Magnetic moments of Bi2MnFeO6 (P21/c)

The starting structure is that of Sc2MnNiO6 (P21/c), with Ni replaced by Fe, and Sc replaced by Bi.

VASP relaxed the atoms and the lattice in PBE+U, with PBE PAW potentials (O, Mn_pv, Fe_pv, Bi), a 520 eV cutoff, Gaussian smearing of 0.05 eV, U = 3.9 eV on Mn d, U = 5.3 eV on Fe d and 5×4×3 k-points along the computed cell's own vectors. r2SCAN was run once at that geometry, with no U, from the same starting spins. The spins are collinear and spin–orbit coupling is left out, so no moment has an orbital part. An atom's moment is the part within a sphere round it, so the atoms' moments needn't add up to the cell's. In a test, such moments on V to Ni lay typically 0.2 to 0.4 μB from measured ordered moments. In a test, a search of spin orders like the one below ended with antiparallel spins for three in four known antiferromagnets, and with parallel ones for seven in eight ferromagnets.

Computing times, on virtual CPUs of a shared Intel Xeon server
Method | k-points | Work | Runs | Total CPU time
PBE+U (VASP) | 5×4×3 | 1 cell of 20 atoms, relaxed | 8 | 2.9 h
r2SCAN (VASP) | 5×4×3 | 1 cell of 20 atoms, fixed geometry | 1 | 57 min
A total includes any relaxation, mostly from another method's geometry, and further runs for band edges, spin states, other properties or references, whose cells and meshes can differ.

The PBE+U formation energy is against the pure elements, each relaxed by the same method but with no U on Mn or Fe. It includes the fitted corrections of Wang et al. (2021) that the Materials Project uses: −0.687 eV for each O, −1.668 eV for each Mn and −2.256 eV for each Fe. In a test on known compounds, such values lay typically 0.05 eV per atom from measured enthalpies, and over 0.18 in one case of ten. It doesn't show whether the crystal is stable against other compounds.

Net spin moment of the 20-atom cell: PBE+U gives 2.00 μB, r2SCAN gives 2.00 μB
Formation energy: PBE+U gives −1.725 eV/atom
Volume: PBE+U gives 12.46 Å³ per atom

In PBE+U the state given has antiparallel spins that don't cancel, and a gap at the computed k-points. Its spins started with sizes of 5 μB on Mn and 5 μB on Fe. The crystal was first relaxed from a start with parallel spins, and two other patterns of signs were then tried at that geometry. The lower lay 22 meV per atom of Fe or Mn below the first state, so it was relaxed in its turn and is the one given. The first had parallel spins, with a net moment of 18.00 μB for this cell. An order that wasn't tried may lie lower. The relaxation kept the symmetry of the atoms and their starting spins. Any distortions of under 0.02 Å were then averaged out.

The crystal is monoclinic (P21/c). Its 20-atom cell in JSON:
{"lattice_angstrom": [[5.4804, 0.0, -0.0315], [0.0, 5.8944, 0.0], [-5.4151, 0.0, 7.7464]], "species": ["O", "O", "O", "O", "O", "O", "O", "O", "O", "O", "O", "O", "Mn", "Mn", "Fe", "Fe", "Bi", "Bi", "Bi", "Bi"], "fractional": [[0.3537, 0.529, 0.2559], [0.3537, 0.971, 0.7559], [0.6463, 0.471, 0.7441], [0.6463, 0.029, 0.2441], [0.8458, 0.3072, 0.5501], [0.8458, 0.1928, 0.0501], [0.1542, 0.6928, 0.4499], [0.1542, 0.8072, 0.9499], [0.2599, 0.1777, 0.4578], [0.2599, 0.3223, 0.9578], [0.7401, 0.8223, 0.5422], [0.7401, 0.6777, 0.0422], [0.5, 0.5, 0.5], [0.5, 0.0, 0.0], [0.0, 0.5, 0.0], [0.0, 0.0, 0.5], [0.7546, 0.4355, 0.2431], [0.7546, 0.0645, 0.7431], [0.2454, 0.5645, 0.7569], [0.2454, 0.9355, 0.2569]]}

Spin moments in μB, in the same order of atoms:
PBE+U: 0.10 0.10 0.10 0.10 0.10 0.10 0.10 0.10 0.07 0.07 0.07 0.07 −3.78 −3.78 4.25 4.25 0.00 0.00 0.00 0.00
r2SCAN: 0.10 0.10 0.10 0.10 0.10 0.10 0.10 0.10 0.08 0.08 0.08 0.08 −3.60 −3.60 4.04 4.04 0.00 0.00 0.00 0.00